Crystal record: CdMgZn3O5 (P1)

This crystal was derived from CdZn4O5 (I-4; itself made from ZnO by substitution) by replacing 25% of the Zn by Mg in an ordered pattern.

How was it computed?
VASP relaxed the cell in r2SCAN, with PBE PAW potentials (O, Mg, Zn, Cd), a 520 eV cutoff, Gaussian smearing of 0.02 eV. That geometry also served for the hybrid HSE06 (VASP). A copy was also relaxed with PBEsol (VASP).

Computing times, on virtual CPUs of a shared Intel Xeon server
Method | k-points | One run
r2SCAN (VASP) | 7×7×7 | 3.7 min on 16 CPUs
PBEsol (VASP) | 7×7×7 | 2.1 min on 6 CPUs
Hartree-Fock (VASP) | 3×3×3 | 14 min on 16 CPUs
HSE06 (VASP) | 4×4×4 | 20 min on 16 CPUs
One run is the wall time to compute the 10-atom cell from scratch, at fixed geometry with those k-points, plus any analysis of its bands, orbitals and charges, which differs between methods. Semilocal runs correct the energies, forces and stresses of Hartree-Fock (VASP) for a coarse k-mesh, and a single run's time leaves them out.

Optical values are for the mean permittivity over polarisations, from direct transitions, broadened by 0.1 eV or more, and lack excitons, local fields and phonons. They have a k-mesh of their own (10×10×10), which can leave them a few per cent off. For HSE06 they come from the transitions of r2SCAN, all moved by the difference between the direct gaps, which can jump by a few tenths of an eV where that gap changes its k-point or its bands. The onset of absorption is not the band gap. In tests on known crystals, it was typically 23% too low in PBEsol and 8% too low in r2SCAN, but 9% too high with the hybrid HSE06. In tests on transparent crystals, the index at 589 nm was typically 11% too high in PBEsol and 6% too high in r2SCAN, and 3 or 4% off with the hybrid HSE06.

Where are the atoms?
The crystal is triclinic (P1). Its primitive cell in POSCAR format:
CdMgZn3O5
1.0
-3.6647 3.6702 2.3407
3.6642 -3.6707 2.3409
3.6767 3.6828 -2.3416
O Mg Zn Cd
5 1 3 1
Direct
0.5874 0.1936 0.8276
0.2417 0.4156 0.6045
0.8117 0.6355 0.394
0.361 0.7588 0.1731
0 0.998 0.0007
0.9429 0.6505 0.0968
0.5564 0.8503 0.9042
0.1498 0.0537 0.7066
0.3502 0.4464 0.2922
0.749 0.2476 0.5003

What does the calculation predict?
Property | r2SCAN | HSE06 | PBEsol
Band gap (eV) | 1.27 | 2.43 | 0.75
Formation energy (eV/atom) | −1.802 | n/a | −1.627
Volume per atom (Å³) | 12.63 | n/a | 12.61
Onset of strong absorption (10 per μm), in eV | 2.97 | 3.09 | 2.45
Reflectance at 589 nm (%) | 12.3 | 11.5 | 14.1

In r2SCAN the gap is direct; the valence edge is mainly O p and Zn d; the conduction edge is mainly O s and Zn s. Hartree-Fock typically makes a semiconductor's gap 5.9 eV too wide. Hartree-Fock in the program VASP disagrees on the band gap, giving 10.83 eV.

What is known of its stability?
Its r2SCAN energy of mixing from CdZn4O5 and CdMg4O5 in the I-4 structure is −3 meV/atom.